Lu5ScIrO12 (P1)

Lu5ScIrO12 was built from Sc6IrO12 (R-3) by replacing 83.3% of the Sc by Lu in an ordered pattern.

Our DFT code relaxed the cell in HSE06, with our DFT code's soft PAW datasets, plane waves to 420 eV, Gaussian smearing of 0.02 eV, and energies, forces and stresses corrected to twice the k-points along each axis by r2SCAN's change. A copy was also relaxed with r2SCAN (our DFT code).

Computing times, on virtual CPUs of a shared AMD EPYC server
Method | k-points | One run
HSE06 (our DFT code) | 2×2×2 | 84 s on 2 CPUs
r2SCAN (our DFT code) | 4×4×4 | 3.9 min on 2 CPUs
r2SCAN+D3(BJ) (our DFT code) | 4×4×4 | 2.6 min on 2 CPUs
mBEEF (VASP) | 4×4×4 | not given
One run is the wall time to compute the 19-atom cell from scratch, at fixed geometry with those k-points, plus any analysis of its bands, orbitals and charges, which differs between methods. Semilocal runs correct the energies, forces and stresses of HSE06 (our DFT code) for a coarse k-mesh, and a single run's time leaves them out.

Spin-orbit coupling is left out of the properties listed below, though the crystal holds Ir. The HSE06 k-mesh is coarse, which can put its gap about 0.1 eV off. The spins were started parallel, and another order may lie lower.

The crystal is triclinic, P1 (No. 1), with a = 6.216 Å, b = 6.310 Å, c = 6.356 Å, α = 99.3°, β = 98.2°, γ = 99.0°. Its sites are O (0.698, 0.929, 0.038), (0.302, 0.070, 0.962), (0.026, 0.706, 0.905), (0.976, 0.299, 0.090), (0.927, 0.048, 0.704), (0.076, 0.951, 0.292), (0.180, 0.431, 0.583), (0.834, 0.573, 0.402), (0.587, 0.179, 0.428), (0.405, 0.818, 0.569), (0.419, 0.591, 0.182), (0.567, 0.408, 0.826); Lu (0.386, 0.687, 0.861), (0.613, 0.316, 0.143), (0.852, 0.393, 0.676), (0.687, 0.858, 0.388), (0.309, 0.139, 0.611); Sc (0.155, 0.603, 0.337); Ir (0.002, 0.001, 0.002).

At 0 K, PBEsol in our DFT code finds no imaginary vibration at the zone centre.

Band gap (eV): HSE06 gives 2.02, r2SCAN gives 0.78
Formation energy (eV/atom): HSE06 gives −3.046, r2SCAN gives −3.231
Spin moment per atom (μB): HSE06 gives 0.16, r2SCAN gives 0.16
Volume per atom (Å³): HSE06 gives 12.60, r2SCAN gives 12.51

PBEsol in our DFT code disagrees on the band gap, giving 0.25 eV.